Orthorhombic Mg4La2PtAg from first principles

The starting structure is a calculated one from the Open Quantum Materials Database.

The DFT code relaxed the cell in r2SCAN, with the DFT code's soft PAW datasets, plane waves to 500 eV, Gaussian smearing of 0.1 eV. A copy was also relaxed with the hybrid HSE06, PBEsol and the machine-learned potential PET-OMAD-S.

Computing times, on virtual CPUs of a shared AMD EPYC server
Method | k-points | One run
r2SCAN | 4×9×9 | 2.5 min on 1 CPU
PBEsol | 4×9×9 | 68 s on 1 CPU
r2SCAN+SOC | 4×9×9 | 3.2 min on 2 CPUs
HSE06 | 3×7×7 | 1.7 min on 4 CPUs
PET-OMAD-S | n/a | under 1 s on 1 CPU
One run is the wall time to compute the 8-atom cell from scratch, at fixed geometry with those k-points, plus any analysis of its bands, orbitals and charges, which differs between methods.

HSE06 tends to make a metal's bands too wide and its moments too large, so a GGA is often nearer to measurement. The density of states is a broadened average over interpolated bands, and can be 20% or more from the value at the Fermi level itself.

The crystal is orthorhombic (Amm2). Its primitive cell in fractional coordinates:
a, b, c = 8.315, 5.718, 5.718 Å; α, β, γ = 45.78°, 90°, 90°
Mg 0.1878 0.7153 0.7153
Mg 0.8122 0.7153 0.7153
Mg 0.2971 0.4081 0.4081
Mg 0.7029 0.4081 0.4081
Ag 0.5 0.8315 0.8315
La 0 0.0025 0.0025
La 0.5 0.1184 0.1184
Pt 0 0.2859 0.2859

Formation energy (eV/atom): r2SCAN gives −0.491, HSE06 gives −0.518, PBEsol gives −0.449, PET-OMAD-S gives −0.426
Volume per atom (Å³): r2SCAN gives 24.36, HSE06 gives 24.47, PBEsol gives 23.59, PET-OMAD-S gives 23.71
Bulk modulus (GPa): r2SCAN gives 55, HSE06 gives 54, PBEsol gives 57
Density of states at E_F (states/eV per atom): r2SCAN gives 0.52, HSE06 gives 0.47, PBEsol gives 0.57
Shear modulus (GPa): r2SCAN gives 26, HSE06 gives 26, PBEsol gives 27
Debye temperature from elasticity (K): r2SCAN gives 244, HSE06 gives 242, PBEsol gives 247

It has no band gap in r2SCAN. It has none in HSE06 either.

At 0 K, PBEsol finds no imaginary vibration at the zone centre, though PET-OMAD-S finds it unstable against strain.